Computed properties of ZrSiN2O (P21)

This crystal was modelled from GeSiN2O (P21; itself made from Si2N2O by substitution) by replacing Ge by Zr.

Method
Structure relaxed by PBE in the program VASP. Also run on that structure: the hybrid r2SCAN0 (our DFT code). Relaxed separately: r2SCAN (our DFT code).

Computing times, on virtual CPUs of a shared Intel Xeon (Granite Rapids) server
Method | k-points | One run
PBE (VASP) | 5×5×5 | not given
r2SCAN (our DFT code) | 5×5×5 | 52 s on 1 CPU
r2SCAN0 (our DFT code) | 3×3×3 | 5.6 min on 1 CPU
One run is the wall time to compute the 10-atom cell from scratch, at fixed geometry with those k-points, plus any analysis of its bands, orbitals and charges, which differs between methods.

In r2SCAN, the valence edge lies off the points of symmetry and was only roughly located, which at times puts the hole mass 10% or more off.

Properties
Property | PBE | r2SCAN0 | r2SCAN
Band gap (eV) | 3.14 | 5.51 | 3.65
Formation energy (eV/atom) | −1.772 | n/a | −1.952
Volume per atom (Å³) | 16.08 | n/a | 15.69
Mean static permittivity | 8.6 | n/a | n/a
Bulk modulus (GPa) | 86 | n/a | 76
Harmonic-mean hole mass (m_e) | n/a | n/a | 2.67
Long-wavelength refractive index | 2.06 | n/a | n/a
Shear modulus (GPa) | 39 | n/a | 41
Debye temperature from elasticity (K) | 449 | n/a | 454
Highest TO phonon at Γ (cm⁻¹) | 931 | n/a | 970

In PBE the gap is indirect; the valence edge is mainly N p; the conduction edge is mainly Zr d. The machine-learned potential MACE-MPA-0 has no result, as it relaxes the crystal to another structure.

Stability
At 0 K, PBE finds no imaginary vibration at the zone centre.

Structure
The crystal is monoclinic, P21 (No. 4), with a = 5.937 Å, b = 5.114 Å, c = 6.009 Å, β = 118.2°. Its sites are N 2a (0.633, 0.899, 0.075), 2a (0.885, 0.357, 0.325); O 2a (0.229, 0.783, 0.165); Si 2a (0.655, 0.233, 0.035); Zr 2a (0.009, 0.236, 0.695). Zr has 3 N at 2.06 to 2.09 and 1 O at 1.98 Å; Si has 3 N at 1.73 to 1.75 and 1 O at 1.66 Å.